Relaxed structures: Ni2CuZn5

In Ni2CuZn5, one Cu atom in 4 was replaced by Li or Pd. All runs used one cell of 32 atoms, in which the atoms and the lattice relaxed.

Ni2CuZn5 (I4/mmm), relaxed in r2SCAN (VASP):
{"group": "I4/mmm", "cell": {"a": 5.275, "c": 7.1}, "sites": [["Cu", "2a", 0, 0, 0], ["Ni", "4c", 0, 0.5, 0], ["Zn", "2b", 0, 0, 0.5], ["Zn", "8f", 0.25, 0.25, 0.25]]}

Ni2CuZn5 (I4/mmm), relaxed in PBEsol (VASP):
{"group": "I4/mmm", "cell": {"a": 5.251, "c": 7.084}, "sites": [["Cu", "2a", 0, 0, 0], ["Ni", "4c", 0, 0.5, 0], ["Zn", "2b", 0, 0, 0.5], ["Zn", "8f", 0.25, 0.25, 0.25]]}

Li substituting for Cu in Ni2CuZn5 (I4/mmm), 1 in 4, relaxed in r2SCAN (VASP):
{"group": "I4/mmm", "cell": {"a": 7.498, "c": 14.087}, "sites": [["Cu", "2b", 0, 0, 0.5], ["Cu", "4d", 0, 0.5, 0.25], ["Li", "2a", 0, 0, 0], ["Ni", "8f", 0.25, 0.25, 0.25], ["Ni", "8h", 0.247, 0.247, 0.5], ["Zn", "4c", 0, 0.5, 0], ["Zn", "4e", 0, 0, 0.248], ["Zn", "16n", 0, 0.2495, 0.3742], ["Zn", "16n", 0, 0.2512, 0.1249]]}

Li substituting for Cu in Ni2CuZn5 (I4/mmm), 1 in 4, relaxed in PBEsol (VASP):
{"group": "I4/mmm", "cell": {"a": 7.459, "c": 14.076}, "sites": [["Cu", "2b", 0, 0, 0.5], ["Cu", "4d", 0, 0.5, 0.25], ["Li", "2a", 0, 0, 0], ["Ni", "8f", 0.25, 0.25, 0.25], ["Ni", "8h", 0.247, 0.247, 0.5], ["Zn", "4c", 0, 0.5, 0], ["Zn", "4e", 0, 0, 0.2478], ["Zn", "16n", 0, 0.2493, 0.3743], ["Zn", "16n", 0, 0.2514, 0.1248]]}

Pd substituting for Cu in Ni2CuZn5 (I4/mmm), 1 in 4, relaxed in r2SCAN (VASP):
{"group": "I4/mmm", "cell": {"a": 7.494, "c": 14.206}, "sites": [["Cu", "2b", 0, 0, 0.5], ["Cu", "4d", 0, 0.5, 0.25], ["Ni", "8f", 0.25, 0.25, 0.25], ["Ni", "8h", 0.2432, 0.2432, 0.5], ["Pd", "2a", 0, 0, 0], ["Zn", "4c", 0, 0.5, 0], ["Zn", "4e", 0, 0, 0.2489], ["Zn", "16n", 0, 0.2498, 0.3739], ["Zn", "16n", 0, 0.2528, 0.1254]]}

Pd substituting for Cu in Ni2CuZn5 (I4/mmm), 1 in 4, relaxed in PBEsol (VASP):
{"group": "I4/mmm", "cell": {"a": 7.455, "c": 14.183}, "sites": [["Cu", "2b", 0, 0, 0.5], ["Cu", "4d", 0, 0.5, 0.25], ["Ni", "8f", 0.25, 0.25, 0.25], ["Ni", "8h", 0.2435, 0.2435, 0.5], ["Pd", "2a", 0, 0, 0], ["Zn", "4c", 0, 0.5, 0], ["Zn", "4e", 0, 0, 0.2488], ["Zn", "16n", 0, 0.2496, 0.3739], ["Zn", "16n", 0, 0.2529, 0.1252]]}
